Computed properties of ScTiN2 (P-3m1)

This crystal was built from ScTiN2 (P3m1; itself made from TiN by substitution) by rearranging the Sc and Ti atoms into a pattern of space group P-3m1.

How was it computed?
PBEsol: plane-wave DFT (Quantum ESPRESSO), gave the structure
PET-OMat-S: machine-learned potential, relaxed for itself

Computing times, on virtual CPUs of a shared server
Method | k-points | One run
PBEsol (Quantum ESPRESSO) | 11×11×2 | 2.1 min on 8 CPUs
r2SCAN (VASP) | 11×11×2 | not given
PET-OMat-S | n/a | under 1 s on 1 CPU
One run is the wall time to compute the 12-atom cell from scratch, at fixed geometry with those k-points, plus any analysis of its bands, orbitals and charges, which differs between methods.

The density of states is a broadened average over interpolated bands, and can be 20% or more from the value at the Fermi level itself.

Where are the atoms?
The crystal is trigonal (P-3m1). Its primitive cell in extended XYZ format, in Å:
12
Lattice="3.0591 0.0015 -0.0041 -1.5308 2.6485 0.0021 0.0202 0 14.9917" pbc="T T T"
N 1.531 0.884 1.46
N 0.006 0 4.089
N 0.008 1.766 6.457
N 1.541 0.884 8.833
N 0.015 0 11.203
N 0.018 1.766 13.829
Sc 0 0 0.15
Sc 1.546 0.884 12.545
Sc 0.003 1.766 2.744
Ti 0.01 0 7.646
Ti 1.536 0.884 5.265
Ti 0.013 1.766 10.024

What is known of its stability?
At 0 K, PET-OMat-S finds no imaginary vibration in a supercell of 48 atoms. In PBEsol another ordering, of space group R-3m, lies 18 meV/atom lower.

What does the calculation predict?
Formation energy (eV/atom): PBEsol gives −2.031, PET-OMat-S gives −1.868
Volume per atom (Å³): PBEsol gives 10.12, PET-OMat-S gives 10.49
Bulk modulus (GPa): PET-OMat-S gives 227
Density of states within 0.4 eV of E_F (states/eV per atom): PBEsol gives 0.26

It has no band gap in PBEsol, and the states at the Fermi level are mainly Ti d.